Relaxed structures: V4Co5Sb5

Biaxial strain was applied to V4Co5Sb5 in the (100) plane. Positive strain is tensile. Indices refer to the conventional cell of the ordered crystal (I-4). The atoms and the rest of the lattice relaxed, so that the only stress is the imposed one.

V4Co5Sb5 (I-4), relaxed in PBEsol (VASP):
{"group": "I-4", "cell": {"a": 8.976, "c": 5.716}, "sites": [["Co", "2a", 0, 0, 0], ["Co", "8g", 0.1073, 0.7148, 0.5272], ["Sb", "2d", 0, 0.5, 0.75], ["Sb", "8g", 0.0879, 0.2178, 0.2391], ["V", "8g", 0.097, 0.2001, 0.742]]}

V4Co5Sb5 (I-4), -1% biaxial strain in the (100) plane, relaxed in r2SCAN (VASP):
{"group": "C2", "cell": {"a": 12.754, "b": 5.69, "c": 8.936, "beta": 134.48}, "sites": [["Co", "2b", 0, 0.0004, 0.5], ["Co", "4c", 0.1072, 0.4736, 0.3216], ["Co", "4c", 0.2148, 0.0281, 0.1073], ["Sb", "2a", 0, 0.2482, 0], ["Sb", "4c", 0.0881, 0.7597, 0.8062], ["Sb", "4c", 0.2168, 0.2387, 0.6284], ["V", "4c", 0.097, 0.2584, 0.7977], ["V", "4c", 0.2, 0.7423, 0.6031]]}

V4Co5Sb5 (I-4), -1% biaxial strain in the (100) plane, relaxed in PBEsol (VASP):
{"group": "C2", "cell": {"a": 12.686, "b": 5.658, "c": 8.887, "beta": 134.46}, "sites": [["Co", "2b", 0, 0.0004, 0.5], ["Co", "4c", 0.1072, 0.4733, 0.3216], ["Co", "4c", 0.2148, 0.0284, 0.1073], ["Sb", "2a", 0, 0.2479, 0], ["Sb", "4c", 0.0876, 0.76, 0.8064], ["Sb", "4c", 0.2175, 0.2383, 0.6296], ["V", "4c", 0.0968, 0.2582, 0.7973], ["V", "4c", 0.1997, 0.7426, 0.6029]]}

V4Co5Sb5 (I-4), +1% biaxial strain in the (100) plane, relaxed in r2SCAN (VASP):
{"group": "C2", "cell": {"a": 12.777, "b": 5.805, "c": 8.955, "beta": 134.48}, "sites": [["Co", "2a", 0, 0.0004, 0], ["Co", "4c", 0.1073, 0.4742, 0.3923], ["Co", "4c", 0.2152, 0.0274, 0.8228], ["Sb", "2b", 0, 0.2483, 0.5], ["Sb", "4c", 0.0885, 0.7599, 0.8711], ["Sb", "4c", 0.2161, 0.2384, 0.3049], ["V", "4c", 0.0974, 0.259, 0.8966], ["V", "4c", 0.2, 0.7417, 0.2973]]}

V4Co5Sb5 (I-4), +1% biaxial strain in the (100) plane, relaxed in PBEsol (VASP):
{"group": "C2", "cell": {"a": 12.704, "b": 5.773, "c": 8.901, "beta": 134.47}, "sites": [["Co", "2a", 0, 0.0004, 0], ["Co", "4c", 0.1072, 0.4741, 0.3923], ["Co", "4c", 0.2152, 0.0276, 0.8227], ["Sb", "2b", 0, 0.2481, 0.5], ["Sb", "4c", 0.088, 0.7601, 0.8699], ["Sb", "4c", 0.2168, 0.238, 0.3051], ["V", "4c", 0.0972, 0.2587, 0.8967], ["V", "4c", 0.1997, 0.7422, 0.2969]]}

V4Co5Sb5 (I-4), +2% biaxial strain in the (100) plane, relaxed in r2SCAN (VASP):
{"group": "C2", "cell": {"a": 12.789, "b": 5.863, "c": 8.886, "beta": 133.96}, "sites": [["Co", "2a", 0, 0.0008, 0], ["Co", "4c", 0.1071, 0.4755, 0.3921], ["Co", "4c", 0.2156, 0.0279, 0.8233], ["Sb", "2b", 0, 0.2468, 0.5], ["Sb", "4c", 0.0886, 0.7591, 0.8709], ["Sb", "4c", 0.2151, 0.2373, 0.3043], ["V", "4c", 0.0976, 0.2597, 0.8966], ["V", "4c", 0.1996, 0.7417, 0.297]]}

V4Co5Sb5 (I-4), +2% biaxial strain in the (100) plane, relaxed in PBEsol (VASP):
{"group": "C2", "cell": {"a": 12.711, "b": 5.83, "c": 8.828, "beta": 133.92}, "sites": [["Co", "2a", 0, 0.0008, 0], ["Co", "4c", 0.107, 0.4754, 0.3922], ["Co", "4c", 0.2156, 0.0281, 0.8233], ["Sb", "2b", 0, 0.2461, 0.5], ["Sb", "4c", 0.0881, 0.7592, 0.8696], ["Sb", "4c", 0.2158, 0.237, 0.3045], ["V", "4c", 0.0974, 0.2595, 0.8966], ["V", "4c", 0.1993, 0.7424, 0.2966]]}

V4Co5Sb5 (I-4), +2% biaxial strain in the (100) plane, other dimensions held, relaxed in r2SCAN (VASP):
{"group": "C2", "cell": {"a": 12.893, "b": 5.863, "c": 9.026, "beta": 134.43}, "sites": [["Co", "2b", 0, 0.0004, 0.5], ["Co", "4c", 0.1073, 0.4744, 0.892], ["Co", "4c", 0.2155, 0.0275, 0.3232], ["Sb", "2a", 0, 0.2485, 0], ["Sb", "4c", 0.0888, 0.76, 0.3727], ["Sb", "4c", 0.2148, 0.2381, 0.8039], ["V", "4c", 0.0976, 0.2595, 0.3965], ["V", "4c", 0.2003, 0.7411, 0.7979]]}

V4Co5Sb5 (I-4), +2% biaxial strain in the (100) plane, other dimensions held, relaxed in PBEsol (VASP):
{"group": "C2", "cell": {"a": 12.822, "b": 5.83, "c": 8.976, "beta": 134.43}, "sites": [["Co", "2a", 0, 0.0004, 0], ["Co", "4c", 0.1073, 0.4743, 0.3921], ["Co", "4c", 0.2154, 0.0276, 0.823], ["Sb", "2b", 0, 0.2483, 0.5], ["Sb", "4c", 0.0884, 0.7602, 0.8715], ["Sb", "4c", 0.2155, 0.2378, 0.3041], ["V", "4c", 0.0975, 0.2591, 0.8965], ["V", "4c", 0.2001, 0.7416, 0.2975]]}
